Relaxed structures: C13H10N4O5

In C13H10N4O5, every N atom was replaced by P or As. Each began in the structure of C13H10N4O5, and the atoms and the lattice relaxed within its symmetry.

C13H10N4O5 (C2), relaxed in r2SCAN+D4:
{"group": "C2", "cell": {"a": 20.478, "b": 4.728, "c": 6.643, "beta": 107.62}, "sites": [["C", "2a", 0, 0.9102, 0], ["C", "4c", 0.0833, 0.7676, 0.7105], ["C", "4c", 0.0971, 0.9843, 0.8597], ["C", "4c", 0.1303, 0.7195, 0.6016], ["C", "4c", 0.1586, 0.1355, 0.9008], ["C", "4c", 0.1911, 0.8688, 0.6376], ["C", "4c", 0.2049, 0.0774, 0.7913], ["H", "4c", 0.0368, 0.6445, 0.6749], ["H", "4c", 0.0521, 0.2777, 0.0041], ["H", "4c", 0.169, 0.3001, 0.0191], ["H", "4c", 0.2262, 0.8219, 0.5494], ["H", "4c", 0.2479, 0.6971, 0.1745], ["N", "4c", 0.0502, 0.0713, 0.9606], ["N", "4c", 0.1141, 0.5034, 0.4369], ["O", "2a", 0, 0.6494, 0], ["O", "4c", 0.0642, 0.3521, 0.4188], ["O", "4c", 0.1514, 0.485, 0.323]]}

C13H10P4O5 (C2), unstable to distortion according to a learned potential, relaxed in rVV10:
{"group": "C2", "cell": {"a": 20.707, "b": 5.491, "c": 7.004, "beta": 105.23}, "sites": [["C", "2a", 0, 0.1517, 0], ["C", "4c", 0.1046, 0.2326, 0.436], ["C", "4c", 0.1201, 0.0408, 0.3244], ["C", "4c", 0.1409, 0.2557, 0.6355], ["C", "4c", 0.1718, 0.8774, 0.4134], ["C", "4c", 0.1926, 0.0937, 0.7244], ["C", "4c", 0.2078, 0.9034, 0.6113], ["H", "4c", 0.0546, 0.7441, 0.0863], ["H", "4c", 0.0647, 0.362, 0.3729], ["H", "4c", 0.1837, 0.728, 0.3257], ["H", "4c", 0.2204, 0.1162, 0.8782], ["H", "4c", 0.2484, 0.7782, 0.6773], ["O", "2a", 0, 0.377, 0], ["O", "4c", 0.0593, 0.6343, 0.6859], ["O", "4c", 0.1655, 0.5131, 0.9848], ["P", "4c", 0.0797, 0.9791, 0.0616], ["P", "4c", 0.1195, 0.4912, 0.7831]]}
